Crystal record: Pb2Zn2Se3Te (R3m)

This crystal was modelled from Cd2Zn2Se3Te (R3m; itself made from ZnSe by substitution) by replacing Cd by Pb.

Method
Our DFT code relaxed the cell in r2SCAN, with our DFT code's soft PAW datasets, plane waves to 500 eV, Gaussian smearing of 0.02 eV. A copy was also relaxed with the hybrid HSE06 (our DFT code) and PBEsol (our DFT code).

Computing times, on virtual CPUs of a shared AMD EPYC server
Method | k-points | One run
r2SCAN (our DFT code) | 7×7×7 | 2.4 min on 1 CPU
PBEsol (our DFT code) | 7×7×7 | 74 s on 1 CPU
r2SCAN+rVV10 (our DFT code) | 7×7×7 | 88 s on 6 CPUs
mTASK (VASP) | 7×7×7 | not given
M06-SX (VASP) | 4×4×4 | not given
HSE06 (our DFT code) | 4×4×4 | 77 s on 2 CPUs
One run is the wall time to compute the 8-atom cell from scratch, at fixed geometry with those k-points, plus any analysis of its bands, orbitals and charges, which differs between methods. Semilocal runs correct the energies, forces and stresses of HSE06 (our DFT code) for a coarse k-mesh, and a single run's time leaves them out.

A machine-learned potential finds that this structure, once disturbed, distorts and gains at least 75 meV per atom. Spin-orbit coupling is left out of the properties listed below, though the crystal holds Pb and Te. The HSE06 k-mesh is coarse, which can put its gap about 0.05 eV off.

Structure
data_Pb2Zn2Se3Te
_symmetry_space_group_name_H-M 'R3m'
_symmetry_Int_Tables_number 160
_cell_length_a 4.218
_cell_length_b 4.218
_cell_length_c 49.048
_cell_angle_alpha 90
_cell_angle_beta 90
_cell_angle_gamma 120
loop_
_atom_site_label
_atom_site_fract_x
_atom_site_fract_y
_atom_site_fract_z
Zn1 0 0 0.4957
Zn2 0 0 0.7558
Se1 0 0 0.3107
Se2 0 0 0.5474
Se3 0 0 0.0759
Pb1 0 0 0.0083
Pb2 0 0 0.2446
Te1 0 0 0.8116

Stability
At 0 K, r2SCAN finds a vibration that is very soft or unstable.

Properties
Property | Method and value
Band gap (eV) | r2SCAN gives 0.79, HSE06 gives 1.15, PBEsol gives 0.47
Formation energy (eV/atom) | r2SCAN gives −0.539, HSE06 gives −0.532, PBEsol gives −0.372
Volume per atom (Å³) | r2SCAN gives 31.49, HSE06 gives 31.94, PBEsol gives 30.60
Harmonic-mean electron mass (m_e) | PBEsol gives 0.471

In r2SCAN the gap is indirect; the valence edge is mainly Se p. mTASK in the program VASP disagrees on the band gap, giving 1.74 eV.